Relaxed structures: KNaLaTaO5

In KNaLaTaO5, one Ta atom in 4 was replaced by Ti, Nb or Mo. All runs used one cell of 36 atoms, in which the atoms and the lattice relaxed.

KNaLaTaO5 (P4/nmm), relaxed in HSE06:
{"group": "P4/nmm", "origin": 2, "cell": {"a": 5.8, "c": 8.322}, "sites": [["K", "2a", 0.25, 0.75, 0], ["La", "2b", 0.25, 0.75, 0.5], ["Na", "2c", 0.25, 0.25, 0.7607], ["O", "2c", 0.25, 0.25, 0.0351], ["O", "8j", 0.0226, 0.0226, 0.3257], ["Ta", "2c", 0.25, 0.25, 0.2557]]}

KNaLaTaO5 (P4/nmm), relaxed in PBEsol:
{"group": "P4/nmm", "origin": 2, "cell": {"a": 5.77, "c": 8.269}, "sites": [["K", "2a", 0.25, 0.75, 0], ["La", "2b", 0.25, 0.75, 0.5], ["Na", "2c", 0.25, 0.25, 0.7588], ["O", "2c", 0.25, 0.25, 0.0325], ["O", "8j", 0.0211, 0.0211, 0.326], ["Ta", "2c", 0.25, 0.25, 0.2554]]}

KNaLaTaO5 (P4/nmm), relaxed in r2SCAN:
{"group": "P4/nmm", "origin": 2, "cell": {"a": 5.801, "c": 8.273}, "sites": [["K", "2a", 0.25, 0.75, 0], ["La", "2b", 0.25, 0.75, 0.5], ["Na", "2c", 0.25, 0.25, 0.7593], ["O", "2c", 0.25, 0.25, 0.0317], ["O", "8j", 0.0218, 0.0218, 0.3238], ["Ta", "2c", 0.25, 0.25, 0.2538]]}

Ti substituting for Ta in KNaLaTaO5 (P4/nmm), 1 in 4, spin-polarized, relaxed in HSE06:
{"group": "I4mm", "cell": {"a": 8.169, "c": 16.702}, "sites": [["K", "8c", 0.2432, 0.2432, 0.2424], ["La", "8c", 0.2494, 0.2494, 0.9992], ["Na", "2a", 0, 0, 0.3679], ["Na", "2a", 0, 0, 0.8676], ["Na", "4b", 0, 0.5, 0.1315], ["O", "2a", 0, 0, 0.2321], ["O", "2a", 0, 0, 0.7314], ["O", "4b", 0, 0.5, 0.2684], ["O", "8d", 0, 0.2238, 0.0918], ["O", "8d", 0, 0.2285, 0.5869], ["O", "8d", 0, 0.2724, 0.4139], ["O", "8d", 0, 0.2727, 0.9149], ["Ta", "2a", 0, 0, 0.6218], ["Ta", "4b", 0, 0.5, 0.3782], ["Ti", "2a", 0, 0, 0.1266]]}

Ti substituting for Ta in KNaLaTaO5 (P4/nmm), 1 in 4, spin-polarized, relaxed in PBEsol:
{"group": "I4mm", "cell": {"a": 8.122, "c": 16.564}, "sites": [["K", "8c", 0.2432, 0.2432, 0.2429], ["La", "8c", 0.2472, 0.2472, 0.0021], ["Na", "2a", 0, 0, 0.3688], ["Na", "2a", 0, 0, 0.8688], ["Na", "4b", 0, 0.5, 0.1306], ["O", "2a", 0, 0, 0.2303], ["O", "2a", 0, 0, 0.7338], ["O", "4b", 0, 0.5, 0.2668], ["O", "8d", 0, 0.2275, 0.0883], ["O", "8d", 0, 0.2301, 0.5882], ["O", "8d", 0, 0.2706, 0.9141], ["O", "8d", 0, 0.2714, 0.4146], ["Ta", "2a", 0, 0, 0.6232], ["Ta", "4b", 0, 0.5, 0.378], ["Ti", "2a", 0, 0, 0.1233]]}

Ti substituting for Ta in KNaLaTaO5 (P4/nmm), 1 in 4, spin-polarized, relaxed in r2SCAN:
{"group": "I4mm", "cell": {"a": 8.168, "c": 16.607}, "sites": [["K", "8c", 0.2436, 0.2436, 0.2431], ["La", "8c", 0.2488, 0.2488, 0.9996], ["Na", "2a", 0, 0, 0.3687], ["Na", "2a", 0, 0, 0.8684], ["Na", "4b", 0, 0.5, 0.1308], ["O", "2a", 0, 0, 0.2331], ["O", "2a", 0, 0, 0.7334], ["O", "4b", 0, 0.5, 0.2667], ["O", "8d", 0, 0.2256, 0.0919], ["O", "8d", 0, 0.2293, 0.5882], ["O", "8d", 0, 0.2715, 0.9134], ["O", "8d", 0, 0.2717, 0.4131], ["Ta", "2a", 0, 0, 0.6231], ["Ta", "4b", 0, 0.5, 0.3772], ["Ti", "2a", 0, 0, 0.1267]]}

Nb substituting for Ta in KNaLaTaO5 (P4/nmm), 1 in 4, relaxed in HSE06:
{"group": "I4mm", "cell": {"a": 8.199, "c": 16.636}, "sites": [["K", "8c", 0.25, 0.25, 0.2496], ["La", "8c", 0.2497, 0.2497, 0.0001], ["Na", "2a", 0, 0, 0.37], ["Na", "2a", 0, 0, 0.8696], ["Na", "4b", 0, 0.5, 0.1304], ["Nb", "2a", 0, 0, 0.1224], ["O", "2a", 0, 0, 0.2321], ["O", "2a", 0, 0, 0.7325], ["O", "4b", 0, 0.5, 0.2675], ["O", "8d", 0, 0.2268, 0.0871], ["O", "8d", 0, 0.2275, 0.5873], ["O", "8d", 0, 0.2725, 0.9129], ["O", "8d", 0, 0.2726, 0.4129], ["Ta", "2a", 0, 0, 0.6222], ["Ta", "4b", 0, 0.5, 0.3779]]}

Nb substituting for Ta in KNaLaTaO5 (P4/nmm), 1 in 4, relaxed in PBEsol:
{"group": "I4mm", "cell": {"a": 8.158, "c": 16.534}, "sites": [["K", "8c", 0.25, 0.25, 0.7498], ["La", "8c", 0.2497, 0.2497, 0.0001], ["Na", "2a", 0, 0, 0.3709], ["Na", "2a", 0, 0, 0.8705], ["Na", "4b", 0, 0.5, 0.1295], ["Nb", "2a", 0, 0, 0.1225], ["O", "2a", 0, 0, 0.2336], ["O", "2a", 0, 0, 0.7338], ["O", "4b", 0, 0.5, 0.2662], ["O", "8d", 0, 0.2286, 0.0868], ["O", "8d", 0, 0.229, 0.5871], ["O", "8d", 0, 0.271, 0.9129], ["O", "8d", 0, 0.2711, 0.4131], ["Ta", "2a", 0, 0, 0.6224], ["Ta", "4b", 0, 0.5, 0.3777]]}

Nb substituting for Ta in KNaLaTaO5 (P4/nmm), 1 in 4, relaxed in r2SCAN:
{"group": "I4mm", "cell": {"a": 8.202, "c": 16.546}, "sites": [["K", "8c", 0.2499, 0.2499, 0.7499], ["La", "8c", 0.2498, 0.2498, 0.0001], ["Na", "2a", 0, 0, 0.3708], ["Na", "2a", 0, 0, 0.8704], ["Na", "4b", 0, 0.5, 0.1297], ["Nb", "2a", 0, 0, 0.1234], ["O", "2a", 0, 0, 0.2342], ["O", "2a", 0, 0, 0.7342], ["O", "4b", 0, 0.5, 0.2658], ["O", "8d", 0, 0.2282, 0.0879], ["O", "8d", 0, 0.2283, 0.5882], ["O", "8d", 0, 0.2717, 0.9118], ["O", "8d", 0, 0.2719, 0.4119], ["Ta", "2a", 0, 0, 0.6231], ["Ta", "4b", 0, 0.5, 0.3769]]}

Mo substituting for Ta in KNaLaTaO5 (P4/nmm), 1 in 4, spin-polarized, relaxed in HSE06:
{"group": "I4mm", "cell": {"a": 8.197, "c": 16.59}, "sites": [["K", "8c", 0.2484, 0.2484, 0.7474], ["La", "8c", 0.2484, 0.2484, 0.0004], ["Mo", "2a", 0, 0, 0.1262], ["Na", "2a", 0, 0, 0.3723], ["Na", "2a", 0, 0, 0.8699], ["Na", "4b", 0, 0.5, 0.1299], ["O", "2a", 0, 0, 0.2325], ["O", "2a", 0, 0, 0.7326], ["O", "4b", 0, 0.5, 0.2668], ["O", "8d", 0, 0.2242, 0.0878], ["O", "8d", 0, 0.228, 0.5877], ["O", "8d", 0, 0.2724, 0.9129], ["O", "8d", 0, 0.2729, 0.4129], ["Ta", "2a", 0, 0, 0.622], ["Ta", "4b", 0, 0.5, 0.3776]]}

Mo substituting for Ta in KNaLaTaO5 (P4/nmm), 1 in 4, spin-polarized, relaxed in PBEsol:
{"group": "I4mm", "cell": {"a": 8.156, "c": 16.484}, "sites": [["K", "8c", 0.2486, 0.2486, 0.7469], ["La", "8c", 0.2485, 0.2485, 0.0003], ["Mo", "2a", 0, 0, 0.1267], ["Na", "2a", 0, 0, 0.3733], ["Na", "2a", 0, 0, 0.8708], ["Na", "4b", 0, 0.5, 0.1289], ["O", "2a", 0, 0, 0.2344], ["O", "2a", 0, 0, 0.7338], ["O", "4b", 0, 0.5, 0.2656], ["O", "8d", 0, 0.2258, 0.0879], ["O", "8d", 0, 0.2295, 0.5875], ["O", "8d", 0, 0.271, 0.9131], ["O", "8d", 0, 0.2715, 0.4131], ["Ta", "2a", 0, 0, 0.6221], ["Ta", "4b", 0, 0.5, 0.3774]]}

Mo substituting for Ta in KNaLaTaO5 (P4/nmm), 1 in 4, spin-polarized, relaxed in r2SCAN:
{"group": "I4mm", "cell": {"a": 8.2, "c": 16.497}, "sites": [["K", "8c", 0.2485, 0.2485, 0.7475], ["La", "8c", 0.2485, 0.2485, 0.0003], ["Mo", "2a", 0, 0, 0.1275], ["Na", "2a", 0, 0, 0.3731], ["Na", "2a", 0, 0, 0.8706], ["Na", "4b", 0, 0.5, 0.1291], ["O", "2a", 0, 0, 0.2349], ["O", "2a", 0, 0, 0.7342], ["O", "4b", 0, 0.5, 0.2652], ["O", "8d", 0, 0.2256, 0.0888], ["O", "8d", 0, 0.2287, 0.5886], ["O", "8d", 0, 0.2717, 0.9118], ["O", "8d", 0, 0.2721, 0.4119], ["Ta", "2a", 0, 0, 0.6229], ["Ta", "4b", 0, 0.5, 0.3766]]}
